Relaxed structures: Ba2BiSbO6

In Ba2BiSbO6, every Bi atom was replaced by P or As. Each began in the structure of Ba2BiSbO6, and the atoms and the lattice relaxed within its symmetry.

Ba2BiSbO6 (Cm), relaxed in r2SCAN (VASP):
{"group": "Cm", "cell": {"a": 10.391, "b": 6.023, "c": 10.728, "beta": 108.79}, "sites": [["Ba", "2a", 0.1157, 0.5, 0.8744], ["Ba", "2a", 0.13, 0, 0.3706], ["Ba", "2a", 0.3705, 0, 0.1146], ["Ba", "2a", 0.3798, 0.5, 0.6442], ["Bi", "2a", 0.0062, 0.5, 0.4988], ["Bi", "2a", 0.2561, 0.5, 0.2494], ["O", "2a", 0.1336, 0, 0.8922], ["O", "2a", 0.1762, 0.5, 0.4253], ["O", "2a", 0.346, 0, 0.6329], ["O", "2a", 0.3485, 0.5, 0.0779], ["O", "4b", 0.096, 0.2322, 0.1099], ["O", "4b", 0.1215, 0.2358, 0.6627], ["O", "4b", 0.3775, 0.2484, 0.8677], ["O", "4b", 0.4063, 0.2492, 0.3439], ["Sb", "2a", 0.244, 0, 0.7563], ["Sb", "2a", 0.4907, 0.5, 0.9951]]}

Ba2BiSbO6 (Cm), relaxed in PBEsol (VASP):
{"group": "Cm", "cell": {"a": 10.358, "b": 6.001, "c": 10.667, "beta": 108.8}, "sites": [["Ba", "2a", 0.12, 0, 0.3547], ["Ba", "2a", 0.1287, 0.5, 0.8847], ["Ba", "2a", 0.3716, 0.5, 0.6316], ["Ba", "2a", 0.3844, 0, 0.1255], ["Bi", "2a", 0.2443, 0, 0.75], ["Bi", "2a", 0.4943, 0, 0.5013], ["O", "2a", 0.1555, 0, 0.9246], ["O", "2a", 0.1585, 0.5, 0.3745], ["O", "2a", 0.3207, 0, 0.5723], ["O", "2a", 0.3624, 0.5, 0.1034], ["O", "4b", 0.0913, 0.2514, 0.6584], ["O", "4b", 0.1196, 0.2527, 0.1344], ["O", "4b", 0.382, 0.2617, 0.336], ["O", "4b", 0.4044, 0.2656, 0.8856], ["Sb", "2a", 0.0087, 0, 0.004], ["Sb", "2a", 0.2564, 0.5, 0.2447]]}

Ba2SbAsO6 (Cm), relaxed in PBEsol (VASP):
{"group": "Cm", "cell": {"a": 10.308, "b": 5.829, "c": 10.283, "beta": 109.19}, "sites": [["As", "2a", 0.2152, 0, 0.7439], ["As", "2a", 0.4715, 0, 0.4867], ["Ba", "2a", 0.1133, 0.5, 0.8666], ["Ba", "2a", 0.1196, 0, 0.3793], ["Ba", "2a", 0.3527, 0.5, 0.6313], ["Ba", "2a", 0.3821, 0, 0.1156], ["O", "2a", 0.1449, 0, 0.8977], ["O", "2a", 0.1516, 0.5, 0.3732], ["O", "2a", 0.3557, 0, 0.5803], ["O", "2a", 0.3731, 0.5, 0.1218], ["O", "4b", 0.1122, 0.2326, 0.6469], ["O", "4b", 0.1311, 0.2461, 0.1318], ["O", "4b", 0.3848, 0.2495, 0.3571], ["O", "4b", 0.3995, 0.2575, 0.89], ["Sb", "2a", 0.008, 0, 0.0029], ["Sb", "2a", 0.2571, 0.5, 0.2491]]}
